BaTa4O6 (P4/mmm)

This crystal was built from BaNb4O6 (P4/mmm) by replacing Nb by V, then replacing V by Ta.

How was it computed?
Structure relaxed by r2SCAN in the program VASP. Also run on that structure: the hybrid HSE06 (VASP). Relaxed separately: PBEsol (VASP) and the machine-learned potential MACE-MPA-0.

Computing times, on virtual CPUs of a shared Intel Xeon server
Method | k-points | One run
r2SCAN (VASP) | 8×8×4 | 4.7 min on 2 CPUs
PBEsol (VASP) | 8×8×4 | 3.9 min on 1 CPU
revTPSS (VASP) | 8×8×4 | 5.9 min on 2 CPUs
SCAN+rVV10 (VASP) | 8×8×4 | 2.1 min on 8 CPUs
HSE06 (VASP) | 8×8×4 | 47 min on 16 CPUs
MACE-MPA-0 | n/a | under 1 s on 1 CPU
One run is the wall time to compute the 11-atom cell from scratch, at fixed geometry with those k-points, plus any analysis of its bands, orbitals and charges, which differs between methods. HSE06 (VASP) takes its exact exchange from every second k-point along each axis.

HSE06 tends to make a metal's bands too wide and its moments too large, so a GGA is often nearer to measurement. The density of states is a broadened average over interpolated bands, and can be 20% or more from the value at the Fermi level itself.

What does the calculation predict?
Formation energy (eV/atom): r2SCAN gives −2.692, PBEsol gives −2.563
Volume per atom (Å³): r2SCAN gives 13.06, PBEsol gives 12.86, MACE-MPA-0 gives 13.48
Bulk modulus (GPa): r2SCAN gives 220, PBEsol gives 221, MACE-MPA-0 gives 192
Density of states within 0.4 eV of E_F (states/eV per atom): r2SCAN gives 0.18, HSE06 gives 0.13, PBEsol gives 0.21
Shear modulus (GPa): r2SCAN gives 135, PBEsol gives 132, MACE-MPA-0 gives 81
Debye temperature from elasticity (K): r2SCAN gives 491, PBEsol gives 484, MACE-MPA-0 gives 386

It has no band gap in r2SCAN, and the states at the Fermi level are mainly Ta d. It has none in HSE06 either.

What is known of its stability?
At 0 K, PBEsol finds no imaginary vibration at the zone centre.

Where are the atoms?
The crystal is tetragonal (P4/mmm). Its primitive cell in fractional coordinates:
a, b, c = 4.188, 4.188, 8.192 Å; α, β, γ = 90°, 90°, 90°
O 0 0 0.5
O 0.5 0.5 0
O 0 0.5 0.2408
O 0 0.5 0.7592
O 0.5 0 0.2408
O 0.5 0 0.7592
Ta 0 0.5 0.5
Ta 0.5 0 0.5
Ta 0.5 0.5 0.2555
Ta 0.5 0.5 0.7445
Ba 0 0 0